Crystal record: Hg3As2I2 (P-1)

Hg3As2I2 was modelled from Hg3Sb2I2 (P-1) by replacing Sb by As.

We optimised the atoms and lattice with plane-wave r2SCAN+D3(BJ) in our DFT code, keeping the symmetry. For comparison we relaxed it with rVV10 (our DFT code) and the hybrid HSE06+D3(BJ) (our DFT code).

Computing times, on virtual CPUs of a shared AMD EPYC server
Method | k-points | One run
r2SCAN+D3(BJ) (our DFT code) | 10×6×5 | 1.8 min on 2 CPUs
rVV10 (our DFT code) | 10×6×5 | 65 s on 2 CPUs
r2SCAN+D4 (VASP) | 10×6×5 | not given
HSE06+D3(BJ) (our DFT code) | 10×6×5 | 83 s on 12 CPUs
One run is the wall time to compute the 7-atom cell from scratch, at fixed geometry with those k-points, plus any analysis of its bands, orbitals and charges, which differs between methods.

To within 0.02 Å, the relaxed crystal has the higher symmetry C2/m. In a test of crystals so near a higher symmetry, about one in twenty had stopped over 1 meV per atom short of its minimum. The formation energy's elemental references include the I2 molecule. HSE06+D3(BJ) (our DFT code): In tests on layered crystals, this functional made a layer's own lattice about 1% too small, and put the layers about 3% too close.

data_Hg3As2I2
_symmetry_space_group_name_H-M 'P-1'
_symmetry_Int_Tables_number 2
_cell_length_a 3.993
_cell_length_b 6.747
_cell_length_c 8.639
_cell_angle_alpha 99.99
_cell_angle_beta 90.04
_cell_angle_gamma 107.11
loop_
_atom_site_label
_atom_site_fract_x
_atom_site_fract_y
_atom_site_fract_z
As1 0.3131 0.6277 0.0211
I1 0.6179 0.2341 0.3635
Hg1 0 0 0
Hg2 0.3275 0.6561 0.3162

Property | Method and value
Formation energy (eV/atom) | r2SCAN+D3(BJ) gives −0.219, rVV10 gives −0.223, HSE06+D3(BJ) gives −0.236
Volume per atom (Å³) | r2SCAN+D3(BJ) gives 31.25, rVV10 gives 32.70, HSE06+D3(BJ) gives 29.80
Bulk modulus (GPa) | rVV10 gives 24
Shear modulus (GPa) | rVV10 gives 7
Debye temperature from elasticity (K) | rVV10 gives 106
Highest TO phonon at Γ (cm⁻¹) | r2SCAN+D3(BJ) gives 226, rVV10 gives 208

It has no band gap in r2SCAN+D3(BJ).

At 0 K, r2SCAN+D3(BJ) finds no imaginary vibration at the zone centre.